Computed properties of SnSi5Ge6 (Pm)

The starting structure is that of SiGe (F-43m), with 1/6 of the Si replaced by Sn in one ordered arrangement.

The geometry is from PBEsol (our DFT code, 420 eV cutoff) under symmetry constraints. Single-point runs followed with the hybrid HSE06 (our DFT code) and LAK (VASP). Values from the machine-learned potential PET-MAD-S 1.6 follow a separate relaxation.

Computing times, on virtual CPUs of a shared Intel Xeon (Granite Rapids) server
Method | k-points | One run
PBEsol (our DFT code) | 5×8×3 | 3.3 min on 1 CPU
LAK (VASP) | 5×8×3 | not given
HSE06 (our DFT code) | 3×5×2 | 5.3 min on 2 CPUs
PET-MAD-S 1.6 | n/a | under 1 s on 1 CPU
One run is the wall time to compute the 12-atom cell from scratch, at fixed geometry with those k-points, plus any analysis of its bands, orbitals and charges, which differs between methods.

The crystal is monoclinic, Pm (No. 6), with a = 6.900 Å, b = 3.980 Å, c = 9.758 Å, β = 90.1°. Its sites are Si 1a (0.995, 0, 0.008), 1b (0.503, 1/2, 0.999), 1a (0.667, 0, 0.666), 1b (0.830, 1/2, 0.334), 1a (0.337, 0, 0.325); Ge 1b (0.166, 1/2, 0.935), 1a (0.666, 0, 0.915), 1b (0.816, 1/2, 0.579), 1a (0.997, 0, 0.256), 1a (0.352, 0, 0.570), 1b (0.504, 1/2, 0.245); Sn 1b (0.167, 1/2, 0.668). Si has 4 Ge at 2.36 to 2.45 Å; Sn has 4 Ge at 2.55 to 2.60 Å.

Property | Method and value
Band gap (eV) | PBEsol gives 0.20, HSE06 gives 0.79, LAK gives 0.76
Formation energy (eV/atom) | PBEsol gives 0.044, PET-MAD-S 1.6 gives 0.041
Volume per atom (Å³) | PBEsol gives 22.33, PET-MAD-S 1.6 gives 22.50
Bulk modulus (GPa) | PBEsol gives 75, PET-MAD-S 1.6 gives 73
Shear modulus (GPa) | PBEsol gives 51, PET-MAD-S 1.6 gives 42

The PBEsol gap is so narrow that the bands may be crossed or inverted.

At 0 K, PBEsol finds no imaginary vibration at the zone centre. In PBEsol it is unstable against its elements.